Relaxed structures: Ba2HfMoO6

One point defect at a time was put into Ba2HfMoO6: Ba vacancy; Hf vacancy; Mo-on-Hf antisite. The perfect cell has 40 atoms. Its lattice was held, and the atoms relaxed.

Ba2HfMoO6 (Fm-3m), spin-polarized, relaxed in r2SCAN:
{"group": "Fm-3m", "cell": {"a": 8.244}, "sites": [["Ba", "8c", 0.25, 0.25, 0.25], ["Hf", "4a", 0, 0, 0], ["Mo", "4b", 0, 0, 0.5], ["O", "24e", 0, 0, 0.2528]]}

Ba2HfMoO6 (Fm-3m), spin-polarized, relaxed in PBEsol (doubtful):
{"group": "Fm-3m", "cell": {"a": 8.163}, "sites": [["Ba", "8c", 0.25, 0.25, 0.25], ["Hf", "4a", 0, 0, 0], ["Mo", "4b", 0, 0, 0.5], ["O", "24e", 0, 0, 0.2549]]}

A neutral Ba vacancy in Ba2HfMoO6 (Fm-3m), 40-atom cell, spin-polarized, relaxed in r2SCAN:
{"group": "P-43m", "cell": {"a": 8.244}, "sites": [["Ba", "1b", 0.5, 0.5, 0.5], ["Ba", "3c", 0, 0.5, 0.5], ["Ba", "3d", 0, 0, 0.5], ["Hf", "4e", 0.2454, 0.2454, 0.7546], ["Mo", "4e", 0.2483, 0.2483, 0.2483], ["O", "12i", 0.0063, 0.2551, 0.2551], ["O", "12i", 0.2504, 0.2504, 0.4962]]}

A neutral Ba vacancy in Ba2HfMoO6 (Fm-3m), 40-atom cell, spin-polarized, relaxed in PBEsol (doubtful):
{"group": "P-43m", "cell": {"a": 8.163}, "sites": [["Ba", "1b", 0.5, 0.5, 0.5], ["Ba", "3c", 0, 0.5, 0.5], ["Ba", "3d", 0, 0, 0.5], ["Hf", "4e", 0.2456, 0.2456, 0.7544], ["Mo", "4e", 0.2492, 0.2492, 0.2492], ["O", "12i", 0.0081, 0.2547, 0.2547], ["O", "12i", 0.2501, 0.2501, 0.4954]]}

A neutral Hf vacancy in Ba2HfMoO6 (Fm-3m), 40-atom cell, spin-polarized, relaxed in r2SCAN:
{"group": "Pm-3m", "cell": {"a": 8.244}, "sites": [["Ba", "8g", 0.241, 0.241, 0.241], ["Hf", "3c", 0, 0.5, 0.5], ["Mo", "1b", 0.5, 0.5, 0.5], ["Mo", "3d", 0, 0, 0.5], ["O", "6e", 0, 0, 0.2769], ["O", "6f", 0.2559, 0.5, 0.5], ["O", "12h", 0, 0.2481, 0.5]]}

A neutral Hf vacancy in Ba2HfMoO6 (Fm-3m), 40-atom cell, spin-polarized, relaxed in PBEsol (doubtful):
{"group": "Pm-3m", "cell": {"a": 8.163}, "sites": [["Ba", "8g", 0.2404, 0.2404, 0.2404], ["Hf", "3c", 0, 0.5, 0.5], ["Mo", "1b", 0.5, 0.5, 0.5], ["Mo", "3d", 0, 0, 0.5], ["O", "6e", 0, 0, 0.2742], ["O", "6f", 0.2576, 0.5, 0.5], ["O", "12h", 0, 0.2471, 0.5]]}

A neutral Mo-on-Hf antisite in Ba2HfMoO6 (Fm-3m), 40-atom cell, spin-polarized, relaxed in PBEsol (doubtful):
{"group": "Pm-3m", "cell": {"a": 8.163}, "sites": [["Ba", "8g", 0.2478, 0.2478, 0.2478], ["Hf", "3c", 0, 0.5, 0.5], ["Mo", "1a", 0, 0, 0], ["Mo", "1b", 0.5, 0.5, 0.5], ["Mo", "3d", 0, 0, 0.5], ["O", "6e", 0, 0, 0.254], ["O", "6f", 0.2554, 0.5, 0.5], ["O", "12h", 0, 0.246, 0.5]]}
